Crystal record: MgLu2O4 (Fd-3m)

This crystal was built from CaLu2O4 (Fd-3m) by replacing Ca by Mg.

We optimised the atoms and lattice with plane-wave r2SCAN in our DFT code, keeping the symmetry. We then ran the hybrid HSE06 (VASP) on the result.

Computing times, on virtual CPUs of a shared AMD EPYC server
Method | k-points | One run
r2SCAN (our DFT code) | 5×5×5 | 38 s on 1 CPU
mBJ (VASP) | 5×5×5 | not given
TASK (VASP) | 5×5×5 | not given
DD-RSH-CAM (our DFT code) | 3×3×3 | 93 s on 1 CPU
HSE06 (VASP) | 3×3×3 | not given
HSE06+BSE (VASP) | 4×4×4 | not given
One run is the wall time to compute the 14-atom cell from scratch, at fixed geometry with those k-points, plus any analysis of its bands, orbitals and charges, which differs between methods. One run of DD-RSH-CAM (our DFT code) leaves out the run for its permittivity. The time of a method with +BSE in its name includes its semilocal bands and screening, but not the run whose gap it borrows.

For the thermal conductivity, force constants were fitted to randomly displaced supercells, with k-meshes of their own, for the phonons' Boltzmann equation with three-phonon, four-phonon and isotope scattering. The crystal is perfect, ordered and at its 0 K volume, and conduction and scattering by electrons are left out. With r2SCAN or PBEsol, half of about 90 measured crystals came within a fifth and nine in ten within a factor of 2, not counting the softest and most anharmonic, for which no value is given. A learned potential lacks long-range dipole forces, and is typically 10 to 25% from DFT.

The crystal is cubic (Fd-3m). Its primitive cell in fractional coordinates:
a, b, c = 6.443, 6.443, 6.443 Å; α, β, γ = 60°, 60°, 60°
O 0.8813 0.8813 0.8813
O 0.3687 0.3687 0.3687
O 0.8939 0.3687 0.3687
O 0.3561 0.8813 0.8813
O 0.8813 0.8813 0.3561
O 0.3687 0.3687 0.8939
O 0.3687 0.8939 0.3687
O 0.8813 0.3561 0.8813
Mg 0.75 0.75 0.75
Mg 0.5 0.5 0.5
Lu 0.125 0.125 0.125
Lu 0.625 0.125 0.125
Lu 0.125 0.125 0.625
Lu 0.125 0.625 0.125

Band gap (eV): r2SCAN gives 4.19, HSE06 gives 5.43
Formation energy (eV/atom): r2SCAN gives −3.479
Volume per atom (Å³): r2SCAN gives 13.51
Mean lattice thermal conductivity at 300 K (W/(m K)): r2SCAN gives 14.7

In r2SCAN the gap is direct; the valence edge is mainly O p and Lu f; the conduction edge is mainly Mg s, O s and Lu s. The hybrid DD-RSH-CAM in our DFT code disagrees on the band gap, giving 7.27 eV. Excitons were added by the Bethe-Salpeter equation (HSE06+BSE, in VASP), on r2SCAN bands moved rigidly to the gap of HSE06. The equation's k-mesh and limited bands can put its refractive index 5% off, or 10% near the absorption edge. HSE06's gap is often 1 to 3 eV too narrow in a wide-gap crystal, and about 1 eV in a thin film, which puts the excitons too low by as much, and an index up to 15% too high. In HSE06+BSE, the mean refractive index at 589 nm is 1.94.

At 0 K, r2SCAN finds no imaginary vibration at the zone centre.